ZnCd7S2Se4Te2 (Imm2)

This crystal was modelled from Cd4SSe2Te (Amm2; itself made from CdSe by substitution) by replacing 12.5% of the Cd by Zn in an ordered pattern.

How was it computed?
VASP relaxed the cell in HSE06, with PBE PAW potentials (S, Zn, Se, Cd, Te_GW), a 450 eV cutoff, Gaussian smearing of 0.02 eV, 25% exact exchange screened at 0.2 1/Å, and energies, forces and stresses corrected to twice the k-points along each axis by r2SCAN's change. A copy was also relaxed with r2SCAN (VASP).

Computing times, on virtual CPUs of a shared AMD EPYC server
Method | k-points | One run
HSE06 (VASP) | 2×2×2 | 8.2 min on 16 CPUs
r2SCAN (VASP) | 4×4×4 | 4 min on 16 CPUs
r2SCAN+rVV10 (VASP) | 4×4×4 | 32 min on 8 CPUs
B3LYP (VASP) | 2×2×2 | 4.9 min on 16 CPUs
One run is the wall time to compute the 16-atom cell from scratch, at fixed geometry with those k-points, plus any analysis of its bands, orbitals and charges, which differs between methods. Semilocal runs correct the energies, forces and stresses of HSE06 (VASP) for a coarse k-mesh, and a single run's time leaves them out.

Spin-orbit coupling is left out of the properties listed below, though the crystal holds Te. The formation energy's elemental references include the S8 molecule. The HSE06 k-mesh is coarse, which can put its gap about 0.05 eV off.

Where are the atoms?
The crystal is orthorhombic, Imm2 (No. 44), with a = 8.650 Å, b = 8.694 Å, c = 12.262 Å. Its sites are S 4c (0.239, 0, 0.8808); Se 4d (0, 0.254, 0.6250), 4d (0, 0.236, 0.1196); Zn 2a (0, 0, 0.9913); Cd 2b (0, 1/2, 0.4933), 2a (0, 0, 0.5105), 2b (0, 1/2, 0.0128), 8e (0.249, 0.267, 0.2488); Te 4c (0.251, 0, 0.3729).

What does the calculation predict?
Band gap (eV): HSE06 gives 0.96, r2SCAN gives 0.49
Formation energy (eV/atom): HSE06 gives −0.675, r2SCAN gives −0.676
Volume per atom (Å³): HSE06 gives 28.82, r2SCAN gives 28.67

In HSE06 the valence edge is mainly Te p. Local-orbital LDA in the program GPAW disagrees on the band gap, giving 0.00 eV. vdW-DF3-opt1 typically makes a semiconductor's gap 1.2 eV too narrow. VdW-DF3-opt1 in the program Quantum ESPRESSO disagrees on the band gap, giving 0.00 eV.

What is known of its stability?
At 0 K, the machine-learned potential MACE-MPA-0 finds no imaginary vibration at the zone centre. Its HSE06 energy of mixing from Cd4SSe2Te and Zn4SSe2Te in the Amm2 structure is +21 meV/atom.